Computed properties of Sc4PbAsTe2 (P2/m)

Sc4PbAsTe2 was modelled from Sc4GeAsTe2 (P2/m) by replacing Ge by Pb.

Our DFT code relaxed the cell in r2SCAN, with our DFT code's soft PAW datasets, plane waves to 500 eV, Gaussian smearing of 0.1 eV. A copy was also relaxed with the hybrid HSE06 (our DFT code) and PBEsol (our DFT code).

Computing times, on virtual CPUs of a shared AMD EPYC server
Method | k-points | One run
r2SCAN (our DFT code) | 6×9×5 | 83 s on 1 CPU
r2SCAN (VASP) | 6×9×5 | not given
PBEsol (our DFT code) | 6×9×5 | 62 s on 1 CPU
OFR2 (VASP) | 6×9×5 | not given
r2SCAN+rVV10 (our DFT code) | 6×9×5 | 75 s on 1 CPU
HSE06 (our DFT code) | 5×7×4 | 50 s on 4 CPUs
One run is the wall time to compute the 8-atom cell from scratch, at fixed geometry with those k-points, plus any analysis of its bands, orbitals and charges, which differs between methods.

HSE06 tends to make a metal's bands too wide and its moments too large, so a GGA is often nearer to measurement. The density of states is a broadened average over interpolated bands, and can be 20% or more from the value at the Fermi level itself.

{"space_group": "P2/m (No. 10)", "abc_angstrom": [7.127, 4.09, 7.142], "angles": [90, 109.17, 90], "sites": [["Sc", "2m", 0.7301, 0, 0.222], ["Sc", "2n", 0.2553, 0.5, 0.2316], ["Pb", "1a", 0, 0, 0], ["As", "1e", 0.5, 0.5, 0], ["Te", "1f", 0, 0.5, 0.5], ["Te", "1g", 0.5, 0, 0.5]]}

Property | Method and value
Formation energy (eV/atom) | r2SCAN gives −1.229, HSE06 gives −1.202, PBEsol gives −1.070
Volume per atom (Å³) | r2SCAN gives 24.58, HSE06 gives 24.35, PBEsol gives 23.62
Bulk modulus (GPa) | r2SCAN gives 69, HSE06 gives 71, PBEsol gives 72
Density of states at E_F (states/eV per atom) | r2SCAN gives 0.37, HSE06 gives 0.31, PBEsol gives 0.41
Shear modulus (GPa) | r2SCAN gives 43, HSE06 gives 44, PBEsol gives 40
Debye temperature from elasticity (K) | r2SCAN gives 303, HSE06 gives 305, PBEsol gives 292

It has no band gap in r2SCAN, and the states at the Fermi level are mainly Sc d. It has none in HSE06 either.

At 0 K, PBEsol finds no imaginary vibration at the zone centre.